Relaxed structures: Y4AsTe3

Films of Y4AsTe3 with (100) faces were cut to different thicknesses. Each has the bulk's composition, and bare surfaces. The in-plane lattice was held at the bulk's, and all atoms relaxed.

Y4AsTe3 (I4/mmm), relaxed in PBEsol:
{"group": "I4/mmm", "cell": {"a": 5.993, "c": 12.074}, "sites": [["As", "2a", 0, 0, 0], ["Te", "2b", 0, 0, 0.5], ["Te", "4d", 0, 0.5, 0.25], ["Y", "4c", 0, 0.5, 0], ["Y", "4e", 0, 0, 0.23]]}

The (100) surface of Y4AsTe3 (I4/mmm), 6.0 Å film, relaxed in r2SCAN:
16
Lattice="12.2665 0 0 0 6.0726 0 0 0 15.9967" pbc="T T F"
Te 0 3.036 6.048
Te 3.104 0 6.104
Te 9.162 0 6.104
As 6.133 3.036 6.525
Y 0 0 6.687
Y 3.259 3.036 6.806
Y 9.008 3.036 6.806
Y 6.133 0 6.859
Y 0 3.036 9.138
Y 2.875 0 9.191
Y 9.392 0 9.191
Y 6.133 3.036 9.31
As 0 0 9.471
Te 6.133 0 9.949
Te 3.029 3.036 9.893
Te 9.238 3.036 9.893

The (100) surface of Y4AsTe3 (I4/mmm), 6.0 Å film, relaxed in PBEsol:
16
Lattice="12.0735 0 0 0 5.9933 0 0 0 15.9967" pbc="T T F"
Te 3.05 0 6.121
Te 9.023 0 6.121
Te 0 2.997 6.072
As 6.037 2.997 6.513
Y 0 0 6.714
Y 3.193 2.997 6.821
Y 8.881 2.997 6.821
Y 6.037 0 6.866
Y 0 2.997 9.131
Y 2.844 0 9.176
Y 9.23 0 9.176
Y 6.037 2.997 9.283
As 0 0 9.484
Te 6.037 0 9.925
Te 2.986 2.997 9.876
Te 9.087 2.997 9.876

The (100) surface of Y4AsTe3 (I4/mmm), 9.0 Å film, relaxed in r2SCAN:
24
Lattice="12.2665 0 0 0 6.0726 0 0 0 18.9933" pbc="T T F"
Te 3.054 0 6.211
Te 9.212 0 6.211
Te 0 3.036 6.261
As 6.133 3.036 6.447
Y 6.133 0 6.592
Y 3.335 3.036 6.602
Y 8.931 3.036 6.602
Y 0 0 6.78
As 0 0 9.497
Y 2.881 0 9.497
Te 6.133 0 9.497
Y 9.385 0 9.497
Y 0 3.036 9.497
Te 3.069 3.036 9.497
Y 6.133 3.036 9.497
Te 9.197 3.036 9.497
Y 0 0 12.213
Y 6.133 0 12.401
Y 3.335 3.036 12.392
Y 8.931 3.036 12.392
As 6.133 3.036 12.547
Te 0 3.036 12.732
Te 3.054 0 12.782
Te 9.212 0 12.782

The (100) surface of Y4AsTe3 (I4/mmm), 9.0 Å film, relaxed in PBEsol:
24
Lattice="12.0735 0 0 0 5.9933 0 0 0 18.9933" pbc="T T F"
Te 3.003 0 6.254
Te 9.07 0 6.254
Te 0 2.997 6.293
As 6.037 2.997 6.48
Y 6.037 0 6.628
Y 3.252 2.997 6.636
Y 8.822 2.997 6.636
Y 0 0 6.804
As 0 0 9.497
Y 2.858 0 9.497
Te 6.037 0 9.497
Y 9.215 0 9.497
Y 0 2.997 9.497
Te 3.022 2.997 9.497
Y 6.037 2.997 9.497
Te 9.051 2.997 9.497
Y 0 0 12.19
Y 6.037 0 12.366
Y 3.252 2.997 12.357
Y 8.822 2.997 12.357
As 6.037 2.997 12.513
Te 3.003 0 12.739
Te 9.07 0 12.739
Te 0 2.997 12.7

The (100) surface of Y4AsTe3 (I4/mmm), 12.0 Å film, relaxed in r2SCAN:
32
Lattice="12.2665 0 0 0 6.0726 0 0 0 21.99" pbc="T T F"
Te 0 3.036 6.003
Te 3.101 0 6.054
Te 9.166 0 6.054
As 6.133 3.036 6.609
Y 0 0 6.685
Y 6.133 0 6.719
Y 3.264 3.036 6.669
Y 9.003 3.036 6.669
Y 0 3.036 9.148
Y 2.816 0 9.183
Y 9.451 0 9.183
As 0 0 9.477
Y 6.133 3.036 9.592
Te 6.133 0 9.681
Te 3.044 3.036 9.659
Te 9.223 3.036 9.659
Te 3.089 0 12.331
Te 9.177 0 12.331
Te 0 3.036 12.309
Y 0 0 12.398
As 6.133 3.036 12.513
Y 6.133 0 12.842
Y 3.317 3.036 12.807
Y 8.949 3.036 12.807
Y 2.869 0 15.32
Y 9.397 0 15.32
Y 0 3.036 15.271
Y 6.133 3.036 15.305
As 0 0 15.381
Te 3.032 3.036 15.936
Te 9.234 3.036 15.936
Te 6.133 0 15.987

The (100) surface of Y4AsTe3 (I4/mmm), 12.0 Å film, relaxed in PBEsol:
32
Lattice="12.0735 0 0 0 5.9933 0 0 0 21.99" pbc="T T F"
Te 3.046 0 6.103
Te 9.028 0 6.103
Te 0 2.997 6.055
As 6.037 2.997 6.647
Y 0 0 6.73
Y 3.199 2.997 6.735
Y 8.874 2.997 6.735
Y 6.037 0 6.787
Y 2.803 0 9.195
Y 9.271 0 9.195
Y 0 2.997 9.164
As 0 0 9.498
Y 6.037 2.997 9.593
Te 6.037 0 9.724
Te 2.992 2.997 9.699
Te 9.082 2.997 9.699
Te 3.045 0 12.291
Te 9.028 0 12.291
Te 0 2.997 12.266
Y 0 0 12.397
As 6.037 2.997 12.492
Y 6.037 0 12.826
Y 3.234 2.997 12.795
Y 8.84 2.997 12.795
Y 0 2.997 15.203
As 0 0 15.343
Y 2.837 0 15.255
Y 9.236 0 15.255
Y 6.037 2.997 15.26
Te 6.037 0 15.935
Te 2.991 2.997 15.887
Te 9.083 2.997 15.887

The (100) surface of Y4AsTe3 (I4/mmm), 15.0 Å film, relaxed in r2SCAN:
40
Lattice="12.2665 0 0 0 6.0726 0 0 0 24.9866" pbc="T T F"
Te 3.066 0 6.082
Te 9.2 0 6.082
Te 0 3.036 6.126
As 6.133 3.036 6.472
Y 6.133 0 6.568
Y 3.298 3.036 6.584
Y 8.968 3.036 6.584
Y 0 0 6.756
Y 2.825 0 9.263
Y 9.442 0 9.263
Y 0 3.036 9.297
Te 6.133 0 9.498
Te 3.058 3.036 9.516
Y 6.133 3.036 9.491
Te 9.209 3.036 9.516
As 0 0 9.551
Y 0 0 12.493
Te 3.07 0 12.493
Y 6.133 0 12.493
Te 9.196 0 12.493
Te 0 3.036 12.493
Y 3.342 3.036 12.493
As 6.133 3.036 12.493
Y 8.924 3.036 12.493
As 0 0 15.435
Te 6.133 0 15.489
Te 3.058 3.036 15.47
Y 6.133 3.036 15.496
Te 9.209 3.036 15.47
Y 2.825 0 15.723
Y 9.442 0 15.723
Y 0 3.036 15.69
Y 0 0 18.23
Y 6.133 0 18.419
Y 3.298 3.036 18.403
Y 8.968 3.036 18.403
As 6.133 3.036 18.514
Te 3.066 0 18.905
Te 9.2 0 18.905
Te 0 3.036 18.861

The (100) surface of Y4AsTe3 (I4/mmm), 15.0 Å film, relaxed in PBEsol:
40
Lattice="12.0735 0 0 0 5.9933 0 0 0 24.9866" pbc="T T F"
Te 3.011 0 6.157
Te 9.062 0 6.157
Te 0 2.997 6.204
As 6.037 2.997 6.536
Y 6.037 0 6.642
Y 3.227 2.997 6.657
Y 8.847 2.997 6.657
Y 0 0 6.827
Y 2.811 0 9.307
Y 9.263 0 9.307
Y 0 2.997 9.347
Te 6.037 0 9.539
Y 6.037 2.997 9.524
As 0 0 9.593
Te 3.01 2.997 9.556
Te 9.063 2.997 9.556
Y 0 0 12.493
Te 3.02 0 12.493
Y 6.037 0 12.493
Te 9.053 0 12.493
Te 0 2.997 12.493
Y 3.261 2.997 12.493
As 6.037 2.997 12.493
Y 8.812 2.997 12.493
As 0 0 15.393
Te 6.037 0 15.448
Te 3.01 2.997 15.43
Te 9.063 2.997 15.43
Y 6.037 2.997 15.463
Y 0 2.997 15.64
Y 2.811 0 15.679
Y 9.263 0 15.679
Y 0 0 18.16
Y 6.037 0 18.345
Y 3.227 2.997 18.33
Y 8.847 2.997 18.33
As 6.037 2.997 18.45
Te 3.011 0 18.829
Te 9.062 0 18.829
Te 0 2.997 18.783
